Relaxed structures: MgZrRuGa

In MgZrRuGa, every Ga atom was replaced by Al, Zn, In or Sn. Each began in the structure of MgZrRuGa, and the atoms and the lattice relaxed within its symmetry.

MgZrRuAl (F-43m), held on the lattice of MgZrRuGa, relaxed in PBEsol (GPAW):
{"group": "F-43m", "cell": {"a": 6.427}, "sites": [["Al", "4b", 0, 0, 0.5], ["Mg", "4c", 0.25, 0.25, 0.25], ["Ru", "4a", 0, 0, 0], ["Zr", "4d", 0.25, 0.25, 0.75]]}
